Orthorhombic ZrVN2 from first principles

This crystal was derived from NbVN2 (P4/mmm; itself made from NbN by substitution) by replacing Nb by Zr.

Method
We optimised the atoms and lattice with plane-wave PBE in VASP, keeping the symmetry. For comparison we relaxed it with the machine-learned potential SevenNet-0.

Computing times, on virtual CPUs of a shared server
Method | k-points | One run
PBE (VASP) | 12×7×7 | 2.6 min on 8 CPUs
SevenNet-0 | n/a | under 1 s on 1 CPU
One run is the wall time to compute the 8-atom cell from scratch, at fixed geometry with those k-points, plus any analysis of its bands, orbitals and charges, which differs between methods.

A machine-learned potential finds that this structure, once disturbed, distorts and gains at least 6 meV per atom. The relaxed crystal lies within 0.1 Å of the higher symmetry P4/mmm. In a test of crystals so near a higher symmetry, about one in twenty had stopped over 1 meV per atom short of its minimum. The density of states is a broadened average over interpolated bands, and can be 20% or more from the value at the Fermi level itself. Bulk ZrVN2 was computed with one antiparallel order, which can lower its symmetry. At its relaxed geometry under PBE, the parallel order ends about 175 meV per magnetic atom higher, and no other order was tried. The k-mesh alone can make changes of about 3% in the density of states, so its trend here is hardly resolved.

Structure
The crystal is orthorhombic (Pmmm). Its 8-atom cell in extended XYZ format, in Å:
8
Lattice="0 3.1576 0 4.4098 0 -3.1259 -4.4098 0 -3.1259" pbc="T T T"
N 0 0 0
N 2.205 1.579 -1.563
N 0 0 -3.126
N -2.205 1.579 -1.563
V 2.205 0 -3.126
V -2.205 0 -3.126
Zr 0 1.579 -4.689
Zr 0 1.579 -1.563

Properties
Property | PBE | SevenNet-0
Formation energy (eV/atom) | −1.302 | −1.236
Volume per atom (Å³) | 10.88 | 10.82
Bulk modulus (GPa) | n/a | 307
Density of states within 0.4 eV of E_F (states/eV per atom) | 0.37 | n/a

It has no band gap in PBE, and the states at the Fermi level are mainly V d.

Stability
At 0 K, SevenNet-0 finds it unstable, with imaginary vibration at the zone centre (down to 139i cm⁻¹).